W2Ti2S3Te5 (P3m1)

W2Ti2S3Te5 was built from Mo2V2S3Te5 (P3m1; itself made from MoTe2 by substitution) by replacing V by Ti, then replacing Mo by W.

Our DFT code relaxed the cell in r2SCAN+rVV10, with our DFT code's soft PAW datasets, plane waves to 500 eV, Gaussian smearing of 0.1 eV. That geometry also served for the hybrid HSE06 (our DFT code) and the hybrid HSE12s+SOC (our DFT code). A copy was also relaxed with rVV10 (our DFT code).

Computing times, on virtual CPUs of a shared AMD EPYC server
Method | k-points | One run
r2SCAN+rVV10 (our DFT code) | 10×10×1 | 91 s on 1 CPU
r2SCAN+rVV10 (VASP) | 10×10×1 | not given
rVV10 (our DFT code) | 10×10×1 | 47 s on 1 CPU
OFR2 (VASP) | 10×10×1 | not given
r2SCAN (VASP) | 10×10×1 | not given
HSE06 (our DFT code) | 10×10×1 | 3.3 min on 6 CPUs
HSE12s+SOC (our DFT code) | 10×10×1 | 9.9 min on 16 CPUs
One run is the wall time to compute the 12-atom cell from scratch, at fixed geometry with those k-points, plus any analysis of its bands, orbitals and charges, which differs between methods.

The formation energy's elemental references include the S8 molecule. HSE06 tends to make a metal's bands too wide and its moments too large, so a GGA is often nearer to measurement. HSE12s+SOC tends to make a metal's bands too wide and its moments too large, so a GGA is often nearer to measurement. HSE12s is a refit of the screened hybrid HSE06, with more exact exchange of half the range. The density of states is a broadened average over interpolated bands, and can be 20% or more from the value at the Fermi level itself.

The crystal is trigonal (P3m1). Its primitive cell in extended XYZ format, in Å:
12
Lattice="3.4658 0 0 -1.7329 3.0014 0 0 0 26.9337" pbc="T T T"
S 0 2.001 11.87
S 1.733 1 18.458
S 0 2.001 25.01
Ti 0 2.001 3.206
Ti 0 2.001 17.121
W 1.733 1 10.441
W 1.733 1 23.582
Te 0 2.001 8.587
Te 1.733 1 1.347
Te 1.733 1 5.071
Te 0 2.001 21.727
Te 1.733 1 15.183

Method | Formation energy (eV/atom) | Volume per atom (Å³) | Density of states within 0.4 eV of E_F (states/eV per atom)
r2SCAN+rVV10 | −0.639 | 23.35 | 0.37
HSE06 | n/a | n/a | 0.21
rVV10 | −0.515 | 24.00 | 0.48
HSE12s+SOC | n/a | n/a | 0.22

It has no band gap in r2SCAN+rVV10, and the states at the Fermi level are mainly Ti d and Te p. It has none in HSE06 or HSE12s+SOC either.